Relaxed structures: CaCu5

In CaCu5, every Ca atom was replaced by Li or Cd. Each began in the structure of CaCu5, and the atoms and the lattice relaxed within its symmetry.

CaCu5 (P6/mmm), relaxed in SCAN (VASP):
{"group": "P6/mmm", "cell": {"a": 5.038, "c": 3.962}, "sites": [["Ca", "1a", 0, 0, 0], ["Cu", "2c", "1/3", "2/3", 0], ["Cu", "3g", 0, 0.5, 0.5]]}

LiCu5 (P6/mmm), relaxed in r2SCAN (VASP):
{"group": "P6/mmm", "cell": {"a": 4.823, "c": 4.016}, "sites": [["Cu", "2c", "1/3", "2/3", 0], ["Cu", "3g", 0, 0.5, 0.5], ["Li", "1a", 0, 0, 0]]}

LiCu5 (P6/mmm), relaxed in PBEsol (VASP):
{"group": "P6/mmm", "cell": {"a": 4.803, "c": 4.009}, "sites": [["Cu", "2c", "1/3", "2/3", 0], ["Cu", "3g", 0, 0.5, 0.5], ["Li", "1a", 0, 0, 0]]}

LiCu5 (P6/mmm), relaxed in PBE (GPAW):
{"group": "P6/mmm", "cell": {"a": 4.894, "c": 4.097}, "sites": [["Cu", "2c", "1/3", "2/3", 0], ["Cu", "3g", 0, 0.5, 0.5], ["Li", "1a", 0, 0, 0]]}

LiCu5 (P6/mmm), relaxed in SCAN (VASP):
{"group": "P6/mmm", "cell": {"a": 4.776, "c": 3.985}, "sites": [["Cu", "2c", "1/3", "2/3", 0], ["Cu", "3g", 0, 0.5, 0.5], ["Li", "1a", 0, 0, 0]]}

CdCu5 (P6/mmm), unstable to distortion according to a learned potential, relaxed in PBEsol (VASP):
{"group": "P6/mmm", "cell": {"a": 4.804, "c": 4.074}, "sites": [["Cd", "1a", 0, 0, 0], ["Cu", "2c", "1/3", "2/3", 0], ["Cu", "3g", 0, 0.5, 0.5]]}

CdCu5 (P6/mmm), unstable to distortion according to a learned potential, relaxed in PBE (GPAW):
{"group": "P6/mmm", "cell": {"a": 4.908, "c": 4.15}, "sites": [["Cd", "1a", 0, 0, 0], ["Cu", "2c", "1/3", "2/3", 0], ["Cu", "3g", 0, 0.5, 0.5]]}

CdCu5 (P6/mmm), unstable to distortion according to a learned potential, relaxed in SCAN (VASP):
{"group": "P6/mmm", "cell": {"a": 4.786, "c": 4.08}, "sites": [["Cd", "1a", 0, 0, 0], ["Cu", "2c", "1/3", "2/3", 0], ["Cu", "3g", 0, 0.5, 0.5]]}
